Relaxed structures: PdAu6Ga

In PdAu6Ga, every Ga atom was replaced by Al, In or Sn. Each began in the structure of PdAu6Ga, and the atoms and the lattice relaxed within its symmetry.

PdAu6Ga (I4/mmm), relaxed in PBEsol (our DFT code):
{"group": "I4/mmm", "cell": {"a": 3.958, "c": 16.817}, "sites": [["Au", "4e", 0, 0, 0.2452], ["Au", "8g", 0, 0.5, 0.1204], ["Ga", "2b", 0, 0, 0.5], ["Pd", "2a", 0, 0, 0]]}

PdAu6Ga (I4/mmm), relaxed in LDA (GPAW):
{"group": "I4/mmm", "cell": {"a": 3.956, "c": 16.631}, "sites": [["Au", "4e", 0, 0, 0.2455], ["Au", "8g", 0, 0.5, 0.1198], ["Ga", "2b", 0, 0, 0.5], ["Pd", "2a", 0, 0, 0]]}

PdAu6Ga (I4/mmm), relaxed in OFR2 (VASP):
{"group": "I4/mmm", "cell": {"a": 3.965, "c": 16.871}, "sites": [["Au", "4e", 0, 0, 0.2447], ["Au", "8g", 0, 0.5, 0.1199], ["Ga", "2b", 0, 0, 0.5], ["Pd", "2a", 0, 0, 0]]}

PdAu6Ga (I4/mmm), relaxed in r2SCAN+D3(BJ)-ATM (our DFT code):
{"group": "I4/mmm", "cell": {"a": 3.989, "c": 16.854}, "sites": [["Au", "4e", 0, 0, 0.2452], ["Au", "8g", 0, 0.5, 0.1197], ["Ga", "2b", 0, 0, 0.5], ["Pd", "2a", 0, 0, 0]]}

PdAu6Ga (I4/mmm), relaxed in HSE06 (our DFT code):
{"group": "I4/mmm", "cell": {"a": 3.994, "c": 16.987}, "sites": [["Au", "4e", 0, 0, 0.2449], ["Au", "8g", 0, 0.5, 0.1202], ["Ga", "2b", 0, 0, 0.5], ["Pd", "2a", 0, 0, 0]]}

PdAu6Ga (I4/mmm), relaxed in HISS+SOC (our DFT code):
{"group": "I4/mmm", "cell": {"a": 3.968, "c": 16.966}, "sites": [["Au", "4e", 0, 0, 0.2449], ["Au", "8g", 0, 0.5, 0.1205], ["Ga", "2b", 0, 0, 0.5], ["Pd", "2a", 0, 0, 0]]}

PdAu6Ga (I4/mmm), relaxed in vdW-DF-C09 (SIESTA):
{"group": "I4/mmm", "cell": {"a": 4.01, "c": 16.718}, "sites": [["Au", "4e", 0, 0, 0.2473], ["Au", "8g", 0, 0.5, 0.1209], ["Ga", "2b", 0, 0, 0.5], ["Pd", "2a", 0, 0, 0]]}

PdAu6Al (I4/mmm), unstable to distortion according to a learned potential, relaxed in PBEsol (our DFT code):
{"group": "I4/mmm", "cell": {"a": 3.982, "c": 16.486}, "sites": [["Al", "2b", 0, 0, 0.5], ["Au", "4e", 0, 0, 0.2455], ["Au", "8g", 0, 0.5, 0.1186], ["Pd", "2a", 0, 0, 0]]}

PdAu6Al (I4/mmm), unstable to distortion according to a learned potential, relaxed in r2SCAN+D3(BJ)-ATM (our DFT code):
{"group": "I4/mmm", "cell": {"a": 4.006, "c": 16.563}, "sites": [["Al", "2b", 0, 0, 0.5], ["Au", "4e", 0, 0, 0.2455], ["Au", "8g", 0, 0.5, 0.1178], ["Pd", "2a", 0, 0, 0]]}

PdAu6Al (I4/mmm), unstable to distortion according to a learned potential, relaxed in HISS+SOC (our DFT code):
{"group": "I4/mmm", "cell": {"a": 3.995, "c": 16.6}, "sites": [["Al", "2b", 0, 0, 0.5], ["Au", "4e", 0, 0, 0.2455], ["Au", "8g", 0, 0.5, 0.1189], ["Pd", "2a", 0, 0, 0]]}

PdAu6In (I4/mmm), relaxed in r2SCAN+D3(BJ)-ATM (our DFT code):
{"group": "I4/mmm", "cell": {"a": 4.047, "c": 16.959}, "sites": [["Au", "4e", 0, 0, 0.2464], ["Au", "8g", 0, 0.5, 0.1237], ["In", "2b", 0, 0, 0.5], ["Pd", "2a", 0, 0, 0]]}

PdAu6In (I4/mmm), relaxed in HISS+SOC (our DFT code):
{"group": "I4/mmm", "cell": {"a": 4.044, "c": 16.924}, "sites": [["Au", "4e", 0, 0, 0.2467], ["Au", "8g", 0, 0.5, 0.1246], ["In", "2b", 0, 0, 0.5], ["Pd", "2a", 0, 0, 0]]}

PdAu6Sn (I4/mmm), relaxed in PBEsol (our DFT code) (doubtful: two programs disagree under PBEsol):
{"group": "I4/mmm", "cell": {"a": 4.04, "c": 16.853}, "sites": [["Au", "4e", 0, 0, 0.2469], ["Au", "8g", 0, 0.5, 0.1255], ["Pd", "2a", 0, 0, 0], ["Sn", "2b", 0, 0, 0.5]]}

PdAu6Sn (I4/mmm), relaxed in LDA (GPAW):
{"group": "I4/mmm", "cell": {"a": 4.027, "c": 16.738}, "sites": [["Au", "4e", 0, 0, 0.247], ["Au", "8g", 0, 0.5, 0.1247], ["Pd", "2a", 0, 0, 0], ["Sn", "2b", 0, 0, 0.5]]}

PdAu6Sn (I4/mmm), relaxed in OFR2 (VASP):
{"group": "I4/mmm", "cell": {"a": 4.054, "c": 16.87}, "sites": [["Au", "4e", 0, 0, 0.2468], ["Au", "8g", 0, 0.5, 0.1253], ["Pd", "2a", 0, 0, 0], ["Sn", "2b", 0, 0, 0.5]]}

PdAu6Sn (I4/mmm), relaxed in r2SCAN+D3(BJ)-ATM (our DFT code):
{"group": "I4/mmm", "cell": {"a": 4.071, "c": 16.899}, "sites": [["Au", "4e", 0, 0, 0.247], ["Au", "8g", 0, 0.5, 0.1251], ["Pd", "2a", 0, 0, 0], ["Sn", "2b", 0, 0, 0.5]]}

PdAu6Sn (I4/mmm), relaxed in HSE06 (our DFT code):
{"group": "I4/mmm", "cell": {"a": 4.063, "c": 17.101}, "sites": [["Au", "4e", 0, 0, 0.247], ["Au", "8g", 0, 0.5, 0.1255], ["Pd", "2a", 0, 0, 0], ["Sn", "2b", 0, 0, 0.5]]}

PdAu6Sn (I4/mmm), relaxed in HISS+SOC (our DFT code):
{"group": "I4/mmm", "cell": {"a": 4.044, "c": 17.009}, "sites": [["Au", "4e", 0, 0, 0.247], ["Au", "8g", 0, 0.5, 0.1255], ["Pd", "2a", 0, 0, 0], ["Sn", "2b", 0, 0, 0.5]]}

PdAu6Sn (I4/mmm), relaxed in vdW-DF-C09 (SIESTA):
{"group": "I4/mmm", "cell": {"a": 4.076, "c": 16.941}, "sites": [["Au", "4e", 0, 0, 0.2482], ["Au", "8g", 0, 0.5, 0.1261], ["Pd", "2a", 0, 0, 0], ["Sn", "2b", 0, 0, 0.5]]}

PdAu6Sn (I4/mmm), held on the lattice of PdAu6Ga, relaxed in r2SCAN (our DFT code):
{"group": "I4/mmm", "cell": {"a": 3.997, "c": 16.941}, "sites": [["Au", "4e", 0, 0, 0.2472], ["Au", "8g", 0, 0.5, 0.1248], ["Pd", "2a", 0, 0, 0], ["Sn", "2b", 0, 0, 0.5]]}

PdAu6Sn (I4/mmm), held on the lattice of PdAu6Ga, relaxed in PBEsol (our DFT code):
{"group": "I4/mmm", "cell": {"a": 3.958, "c": 16.815}, "sites": [["Au", "4e", 0, 0, 0.2472], ["Au", "8g", 0, 0.5, 0.1251], ["Pd", "2a", 0, 0, 0], ["Sn", "2b", 0, 0, 0.5]]}

PdAu6Sn (I4/mmm), held on the lattice of PdAu6Ga, relaxed in r2SCAN+D3(BJ)-ATM (our DFT code):
{"group": "I4/mmm", "cell": {"a": 3.989, "c": 16.855}, "sites": [["Au", "4e", 0, 0, 0.2473], ["Au", "8g", 0, 0.5, 0.1248], ["Pd", "2a", 0, 0, 0], ["Sn", "2b", 0, 0, 0.5]]}

PdAu6Sn (I4/mmm), held on the lattice of PdAu6Ga, relaxed in HISS+SOC (our DFT code):
{"group": "I4/mmm", "cell": {"a": 3.969, "c": 16.96}, "sites": [["Au", "4e", 0, 0, 0.2472], ["Au", "8g", 0, 0.5, 0.1252], ["Pd", "2a", 0, 0, 0], ["Sn", "2b", 0, 0, 0.5]]}
